Relaxed structures: TaWS4

A uniaxial stress strained TaWS4 along [11-20]. Positive strain is tensile. The atoms and the rest of the lattice relaxed, so that the only stress is the imposed one.

TaWS4 (P-6m2), -0.8% uniaxial strain along [11-20], relaxed in PBE+D3(BJ) (GPAW):
{"group": "Amm2", "cell": {"a": 12.032, "b": 3.203, "c": 5.603}, "sites": [["S", "4c", 0.1288, 0, 0.6675], ["S", "4c", 0.3673, 0, 0.9992], ["Ta", "2b", 0.5, 0, 0.6665], ["W", "2a", 0, 0, 0.0002]]}

TaWS4 (P-6m2), +0.8% uniaxial strain along [11-20], relaxed in PBE+D3(BJ) (GPAW):
{"group": "Amm2", "cell": {"a": 12.016, "b": 3.254, "c": 5.578}, "sites": [["S", "4c", 0.1285, 0, 0.3342], ["S", "4c", 0.3677, 0, 0.9991], ["Ta", "2b", 0.5, 0, 0.3331], ["W", "2a", 0, 0, 0.0003]]}

TaWS4 (P-6m2), +1.6% uniaxial strain along [11-20], relaxed in PBE+D3(BJ) (GPAW):
{"group": "Amm2", "cell": {"a": 12.009, "b": 3.28, "c": 5.565}, "sites": [["S", "4c", 0.1283, 0, 0.3351], ["S", "4c", 0.3679, 0, 0.9982], ["Ta", "2b", 0.5, 0, 0.3329], ["W", "2a", 0, 0, 0.0005]]}

TaWS4 (P-6m2), +1.6% uniaxial strain along [11-20], other dimensions held, relaxed in PBE+D3(BJ) (GPAW):
{"group": "Amm2", "cell": {"a": 12.024, "b": 3.28, "c": 5.592}, "sites": [["S", "4c", 0.1279, 0, 0.3347], ["S", "4c", 0.3683, 0, 0.9986], ["Ta", "2b", 0.5, 0, 0.333], ["W", "2a", 0, 0, 0.0004]]}
